Relaxed structures: Fe2Co3

The amount of Zn in Fe2Co3 was varied, by putting it in place of one Fe atom in cells of 25 and 10 atoms. In each cell the atoms and the lattice relaxed.

Zn substituting for Fe in Fe2Co3 (I4/mmm), 10% Zn, spin-polarized, relaxed in PBE (VASP):
{"group": "I4", "cell": {"a": 6.336, "c": 14.19}, "sites": [["Co", "2a", 0, 0, 0.2006], ["Co", "2a", 0, 0, 0.4005], ["Co", "2a", 0, 0, 0.5965], ["Co", "8c", 0.0978, 0.2981, 0.7026], ["Co", "8c", 0.1016, 0.3068, 0.0996], ["Co", "8c", 0.1021, 0.306, 0.8984], ["Fe", "2a", 0, 0, 0.8007], ["Fe", "8c", 0.0981, 0.2993, 0.2987], ["Fe", "8c", 0.1043, 0.301, 0.5013], ["Zn", "2a", 0, 0, 0.9997]]}

Zn substituting for Fe in Fe2Co3 (I4/mmm), 25% Zn, spin-polarized, relaxed in PBE (VASP):
10
Lattice="2.8296 -2.8296 0 -2.8316 -2.8316 0 -1.4148 1.4148 -7.1551" pbc="T T T"
Co -1.416 -1.416 -7.093
Co 1.415 -1.415 -7.101
Fe -0.001 -2.831 -5.734
Fe 0 0 -5.711
Co -1.416 -1.416 -4.297
Co 1.415 -1.415 -4.328
Co -0.001 -2.831 -2.901
Co 0 0 -2.895
Zn -1.416 -1.416 -1.422
Fe 1.415 -1.415 -1.448
